Relaxed structures: GaSi3C3N

In GaSi3C3N, every Si atom was replaced by Ge or Sn. Each began in the structure of GaSi3C3N, and the atoms and the lattice relaxed within its symmetry.

GaSi3C3N (Pm), relaxed in BEEF-vdW (VASP):
{"group": "Pm", "cell": {"a": 5.105, "b": 3.11, "c": 5.4, "beta": 90.25}, "sites": [["C", "1a", 0.1381, 0, 0.349], ["C", "1a", 0.6032, 0, 0.9937], ["C", "1b", 0.6371, 0.5, 0.4985], ["Ga", "1a", 0, 0, 0.0004], ["N", "1b", 0.143, 0.5, 0.8079], ["Si", "1a", 0.507, 0, 0.3323], ["Si", "1b", 0.0113, 0.5, 0.4981], ["Si", "1b", 0.5001, 0.5, 0.8254]]}

GaGe3C3N (Pm), relaxed in r2SCAN (our DFT code):
{"group": "Pm", "cell": {"a": 5.275, "b": 3.213, "c": 5.564, "beta": 90.08}, "sites": [["C", "1a", 0.134, 0, 0.3378], ["C", "1a", 0.6192, 0, 0.9939], ["C", "1b", 0.6327, 0.5, 0.4984], ["Ga", "1a", 0.0025, 0, 0.9983], ["Ge", "1a", 0.5061, 0, 0.3301], ["Ge", "1b", 0.0077, 0.5, 0.4958], ["Ge", "1b", 0.5036, 0.5, 0.829], ["N", "1b", 0.1341, 0.5, 0.822]]}

GaGe3C3N (Pm), relaxed in BEEF-vdW (VASP):
{"group": "Pm", "cell": {"a": 5.338, "b": 3.248, "c": 5.63, "beta": 90.06}, "sites": [["C", "1a", 0.1343, 0, 0.338], ["C", "1a", 0.619, 0, 0.994], ["C", "1b", 0.6327, 0.5, 0.498], ["Ga", "1a", 0.002, 0, 0.9992], ["Ge", "1a", 0.506, 0, 0.33], ["Ge", "1b", 0.0078, 0.5, 0.4955], ["Ge", "1b", 0.5041, 0.5, 0.8288], ["N", "1b", 0.134, 0.5, 0.8219]]}

GaGe3C3N (Pm), relaxed in LDA (CP2K):
{"group": "Pm", "cell": {"a": 5.22, "b": 3.173, "c": 5.498, "beta": 90.07}, "sites": [["C", "1a", 0.1347, 0, 0.3391], ["C", "1a", 0.6177, 0, 0.9941], ["C", "1b", 0.6332, 0.5, 0.4982], ["Ga", "1a", 0.0017, 0, 0.9989], ["Ge", "1a", 0.5059, 0, 0.3303], ["Ge", "1b", 0.0075, 0.5, 0.4953], ["Ge", "1b", 0.5041, 0.5, 0.8288], ["N", "1b", 0.1352, 0.5, 0.8207]]}

GaSn3C3N (Pm), relaxed in r2SCAN (our DFT code):
{"group": "Pm", "cell": {"a": 5.676, "b": 3.498, "c": 6.019, "beta": 90.14}, "sites": [["C", "1a", 0.1268, 0, 0.682], ["C", "1a", 0.6435, 0, 0.0075], ["C", "1b", 0.6263, 0.5, 0.5009], ["Ga", "1a", 0.0016, 0, 0], ["N", "1b", 0.1225, 0.5, 0.16], ["Sn", "1a", 0.5074, 0, 0.6743], ["Sn", "1b", 0.0063, 0.5, 0.5049], ["Sn", "1b", 0.5055, 0.5, 0.165]]}

GaSn3C3N (Pm), relaxed in PBEsol (our DFT code):
{"group": "Pm", "cell": {"a": 5.664, "b": 3.49, "c": 6.005, "beta": 90.15}, "sites": [["C", "1a", 0.1268, 0, 0.6823], ["C", "1a", 0.6437, 0, 0.0076], ["C", "1b", 0.6263, 0.5, 0.501], ["Ga", "1a", 0.0017, 0, 0.0003], ["N", "1b", 0.1221, 0.5, 0.1594], ["Sn", "1a", 0.5075, 0, 0.6744], ["Sn", "1b", 0.0065, 0.5, 0.5048], ["Sn", "1b", 0.5053, 0.5, 0.165]]}

GaSn3C3N (Pm), relaxed in BEEF-vdW (VASP):
{"group": "Pm", "cell": {"a": 5.75, "b": 3.54, "c": 6.093, "beta": 90.11}, "sites": [["C", "1a", 0.127, 0, 0.6819], ["C", "1a", 0.6432, 0, 0.0071], ["C", "1b", 0.6263, 0.5, 0.5012], ["Ga", "1a", 0.0012, 0, 0.9994], ["N", "1b", 0.1228, 0.5, 0.1601], ["Sn", "1a", 0.507, 0, 0.6742], ["Sn", "1b", 0.0061, 0.5, 0.5054], ["Sn", "1b", 0.5064, 0.5, 0.1653]]}

GaSn3C3N (Pm), relaxed in LDA (CP2K):
{"group": "Pm", "cell": {"a": 5.604, "b": 3.442, "c": 5.924, "beta": 90.1}, "sites": [["C", "1a", 0.128, 0, 0.6795], ["C", "1a", 0.6408, 0, 0.0069], ["C", "1b", 0.6271, 0.5, 0.5015], ["Ga", "1a", 0.0014, 0, 0.9997], ["N", "1b", 0.124, 0.5, 0.1615], ["Sn", "1a", 0.5068, 0, 0.6738], ["Sn", "1b", 0.0054, 0.5, 0.5059], ["Sn", "1b", 0.5066, 0.5, 0.166]]}

GaGe3C3N (Pm), held on the lattice of GaSi3C3N, relaxed in r2SCAN (our DFT code):
{"group": "Pm", "cell": {"a": 5.072, "b": 3.092, "c": 5.364, "beta": 90.24}, "sites": [["C", "1a", 0.134, 0, 0.3373], ["C", "1a", 0.6202, 0, 0.9942], ["C", "1b", 0.6325, 0.5, 0.4987], ["Ga", "1a", 0.0024, 0, 0.9984], ["Ge", "1a", 0.5066, 0, 0.3297], ["Ge", "1b", 0.0068, 0.5, 0.4952], ["Ge", "1b", 0.5039, 0.5, 0.829], ["N", "1b", 0.1336, 0.5, 0.8229]]}

GaGe3C3N (Pm), held on the lattice of GaSi3C3N, relaxed in PBEsol (our DFT code):
{"group": "Pm", "cell": {"a": 5.073, "b": 3.093, "c": 5.363, "beta": 90.23}, "sites": [["C", "1a", 0.134, 0, 0.337], ["C", "1a", 0.6206, 0, 0.9941], ["C", "1b", 0.6324, 0.5, 0.4985], ["Ga", "1a", 0.0022, 0, 0.9985], ["Ge", "1a", 0.5068, 0, 0.3295], ["Ge", "1b", 0.0067, 0.5, 0.4951], ["Ge", "1b", 0.5039, 0.5, 0.829], ["N", "1b", 0.1332, 0.5, 0.8235]]}

GaGe3C3N (Pm), held on the lattice of GaSi3C3N, relaxed in BEEF-vdW (VASP):
{"group": "Pm", "cell": {"a": 5.105, "b": 3.11, "c": 5.4, "beta": 90.25}, "sites": [["C", "1a", 0.1342, 0, 0.3374], ["C", "1a", 0.6198, 0, 0.9944], ["C", "1b", 0.6326, 0.5, 0.4985], ["Ga", "1a", 0.002, 0, 0.999], ["Ge", "1a", 0.5065, 0, 0.3297], ["Ge", "1b", 0.0068, 0.5, 0.4948], ["Ge", "1b", 0.5044, 0.5, 0.8289], ["N", "1b", 0.1337, 0.5, 0.8225]]}

GaGe3C3N (Pm), held on the lattice of GaSi3C3N, relaxed in LDA (CP2K):
{"group": "Pm", "cell": {"a": 5.041, "b": 3.067, "c": 5.321, "beta": 90.2}, "sites": [["C", "1a", 0.1348, 0, 0.3389], ["C", "1a", 0.6181, 0, 0.9943], ["C", "1b", 0.6332, 0.5, 0.4984], ["Ga", "1a", 0.0015, 0, 0.999], ["Ge", "1a", 0.5064, 0, 0.33], ["Ge", "1b", 0.0067, 0.5, 0.4948], ["Ge", "1b", 0.5042, 0.5, 0.8287], ["N", "1b", 0.135, 0.5, 0.8211]]}
